Relaxed structures: CsVCl6

In CsVCl6, every Cl atom was replaced by Br or I. Each began in the structure of CsVCl6, and the atoms and the lattice relaxed within its symmetry.

CsVBr6 (C2/m), relaxed in HSE06:
{"group": "C2/m", "cell": {"a": 11.196, "b": 7.726, "c": 8.81, "beta": 125.7}, "sites": [["Br", "4i", 0.1941, 0.5, 0.4626], ["Br", "8j", 0.1273, 0.2763, 0.7389], ["Cs", "2a", 0, 0, 0], ["V", "2d", 0, 0.5, 0.5]]}

CsVI6 (C2/m), spin-polarized, unstable to distortion according to a learned potential, relaxed in r2SCAN (doubtful):
{"group": "C2/m", "cell": {"a": 12.33, "b": 6.772, "c": 10.339, "beta": 126.0}, "sites": [["Cs", "2a", 0, 0, 0], ["I", "4i", 0.2293, 0, 0.4985], ["I", "8j", 0.1256, 0.2561, 0.7548], ["V", "2c", 0, 0, 0.5]]}

CsVBr6 (C2/m), held on the lattice of CsVCl6, relaxed in PBEsol:
{"group": "C2/m", "cell": {"a": 10.383, "b": 6.888, "c": 8.162, "beta": 125.51}, "sites": [["Br", "4i", 0.2093, 0.5, 0.4568], ["Br", "8j", 0.1361, 0.2499, 0.7517], ["Cs", "2a", 0, 0, 0], ["V", "2d", 0, 0.5, 0.5]]}

CsVBr6 (C2/m), held on the lattice of CsVCl6, relaxed in r2SCAN:
{"group": "C2/m", "cell": {"a": 10.635, "b": 6.961, "c": 8.226, "beta": 125.37}, "sites": [["Br", "4i", 0.2022, 0.5, 0.4506], ["Br", "8j", 0.1349, 0.2521, 0.7505], ["Cs", "2a", 0, 0, 0], ["V", "2d", 0, 0.5, 0.5]]}

CsVBr6 (C2/m), held on the lattice of CsVCl6, relaxed in HSE06:
{"group": "C2/m", "cell": {"a": 10.861, "b": 7.381, "c": 8.176, "beta": 125.05}, "sites": [["Br", "4i", 0.191, 0.5, 0.441], ["Br", "8j", 0.1341, 0.2661, 0.749], ["Cs", "2a", 0, 0, 0], ["V", "2d", 0, 0.5, 0.5]]}
